TiNbN2 (C2/m)

The starting structure is that of TiN (Fm-3m), with 1/2 of the Ti replaced by Nb in one ordered arrangement.

VASP relaxed the cell in PBEsol, with PBE PAW potentials (N, Ti_sv, Nb_sv), a 520 eV cutoff, Gaussian smearing of 0.1 eV. A copy was also relaxed with the machine-learned potential MACE-MPA-0.

Computing times, on virtual CPUs of a shared server
Method | k-points | One run
PBEsol (VASP) | 10×5×10 | 3.3 min on 12 CPUs
MACE-MPA-0 | n/a | under 1 s on 1 CPU
One run is the wall time to compute the 12-atom cell from scratch, at fixed geometry with those k-points, plus any analysis of its bands, orbitals and charges, which differs between methods.

A machine-learned potential finds that this structure, once disturbed, distorts and gains at least 5 meV per atom. The density of states is a broadened average over interpolated bands, and can be 20% or more from the value at the Fermi level itself.

Monoclinic, C2/m (No. 12), with a = 13.234 Å, b = 3.024 Å, c = 6.104 Å, β = 103.1°
N 4i (0.3330, 0, 0.424), 4i (0.0035, 0, 0.262), 4i (0.6674, 0, 0.096)
Ti 4i (0.1656, 0, 0.341), 2d (0, 1/2, 1/2)
Nb 2b (0, 1/2, 0), 4i (0.1660, 0, 0.831)

Property | PBEsol | MACE-MPA-0
Formation energy (eV/atom) | −1.596 | −1.391
Volume per atom (Å³) | 9.91 | 10.20
Bulk modulus (GPa) | n/a | 282
Density of states within 0.4 eV of E_F (states/eV per atom) | 0.43 | n/a

It has no band gap in PBEsol, and the states at the Fermi level are mainly Ti d and Nb d.

At 0 K, MACE-MPA-0 finds no imaginary vibration in a supercell of 24 atoms.